Relaxed structures: ScAlO3

In ScAlO3, every Sc atom was replaced by Y, In, Lu or Bi. Each began in the structure of ScAlO3, and the atoms and the lattice relaxed within its symmetry.

LuAlO3 (R32), relaxed in PBE:
{"group": "R32", "cell": {"a": 5.297, "c": 13.935}, "sites": [["Al", "6c", 0, 0, 0.102], ["Lu", "6c", 0, 0, 0.3914], ["O", "9d", 0, 0.7312, 0], ["O", "9e", 0, 0.3388, 0.5]]}

BiAlO3 (R32), relaxed in PBE:
{"group": "R32", "cell": {"a": 5.528, "c": 14.201}, "sites": [["Al", "6c", 0, 0, 0.1059], ["Bi", "6c", 0, 0, 0.3913], ["O", "9d", 0, 0.7453, 0], ["O", "9e", 0, 0.3777, 0.5]]}

BiAlO3 (R32), relaxed in r2SCAN:
{"group": "R32", "cell": {"a": 5.48, "c": 14.02}, "sites": [["Al", "6c", 0, 0, 0.106], ["Bi", "6c", 0, 0, 0.391], ["O", "9d", 0, 0.745, 0], ["O", "9e", 0, 0.3805, 0.5]]}

LuAlO3 (R32), held on the lattice of ScAlO3, relaxed in PBE:
{"group": "R32", "cell": {"a": 5.105, "c": 13.702}, "sites": [["Al", "6c", 0, 0, 0.1025], ["Lu", "6c", 0, 0, 0.3928], ["O", "9d", 0, 0.7312, 0], ["O", "9e", 0, 0.3428, 0.5]]}

LuAlO3 (R32), held on the lattice of ScAlO3, relaxed in r2SCAN:
{"group": "R32", "cell": {"a": 5.067, "c": 13.574}, "sites": [["Al", "6c", 0, 0, 0.1024], ["Lu", "6c", 0, 0, 0.3928], ["O", "9d", 0, 0.7315, 0], ["O", "9e", 0, 0.3436, 0.5]]}
